Relaxed structures: Sc2GeN

In Sc2GeN, every Sc atom was replaced by Ga or Bi. Each began in the structure of Sc2GeN, and the atoms and the lattice relaxed within its symmetry.

Sc2GeN (P63/mmc), relaxed in r2SCAN (VASP):
{"group": "P6_3/mmc", "cell": {"a": 3.249, "c": 13.492}, "sites": [["Ge", "2c", "1/3", "2/3", 0.25], ["N", "2a", 0, 0, 0], ["Sc", "4f", "1/3", "2/3", 0.5905]]}

Sc2GeN (P63/mmc), relaxed in OFR2 (VASP):
{"group": "P6_3/mmc", "cell": {"a": 3.225, "c": 13.437}, "sites": [["Ge", "2c", "1/3", "2/3", 0.25], ["N", "2a", 0, 0, 0], ["Sc", "4f", "1/3", "2/3", 0.5904]]}

Ga2GeN (P63/mmc), relaxed in PBEsol (VASP):
{"group": "P6_3/mmc", "cell": {"a": 3.149, "c": 12.901}, "sites": [["Ga", "4f", "1/3", "2/3", 0.5934], ["Ge", "2c", "1/3", "2/3", 0.25], ["N", "2a", 0, 0, 0]]}

Ga2GeN (P63/mmc), relaxed in OFR2 (VASP):
{"group": "P6_3/mmc", "cell": {"a": 3.159, "c": 12.766}, "sites": [["Ga", "4f", "1/3", "2/3", 0.5942], ["Ge", "2c", "1/3", "2/3", 0.25], ["N", "2a", 0, 0, 0]]}

Bi2GeN (P63/mmc), unstable to distortion according to a learned potential, relaxed in PBEsol (VASP):
{"group": "P6_3/mmc", "cell": {"a": 3.427, "c": 16.443}, "sites": [["Bi", "4f", "1/3", "2/3", 0.5952], ["Ge", "2c", "1/3", "2/3", 0.25], ["N", "2a", 0, 0, 0]]}

Bi2GeN (P63/mmc), unstable to distortion according to a learned potential, relaxed in OFR2 (VASP):
{"group": "P6_3/mmc", "cell": {"a": 3.472, "c": 16.022}, "sites": [["Bi", "4f", "1/3", "2/3", 0.5968], ["Ge", "2c", "1/3", "2/3", 0.25], ["N", "2a", 0, 0, 0]]}

Bi2GeN (P63/mmc), held on the lattice of Sc2GeN, relaxed in r2SCAN (VASP):
{"group": "P6_3/mmc", "cell": {"a": 3.249, "c": 13.491}, "sites": [["Bi", "4f", "1/3", "2/3", 0.6068], ["Ge", "2c", "1/3", "2/3", 0.25], ["N", "2a", 0, 0, 0]]}

Bi2GeN (P63/mmc), held on the lattice of Sc2GeN, relaxed in PBEsol (VASP):
{"group": "P6_3/mmc", "cell": {"a": 3.204, "c": 13.517}, "sites": [["Bi", "4f", "1/3", "2/3", 0.6058], ["Ge", "2c", "1/3", "2/3", 0.25], ["N", "2a", 0, 0, 0]]}

Bi2GeN (P63/mmc), held on the lattice of Sc2GeN, relaxed in OFR2 (VASP):
{"group": "P6_3/mmc", "cell": {"a": 3.225, "c": 13.437}, "sites": [["Bi", "4f", "1/3", "2/3", 0.6066], ["Ge", "2c", "1/3", "2/3", 0.25], ["N", "2a", 0, 0, 0]]}
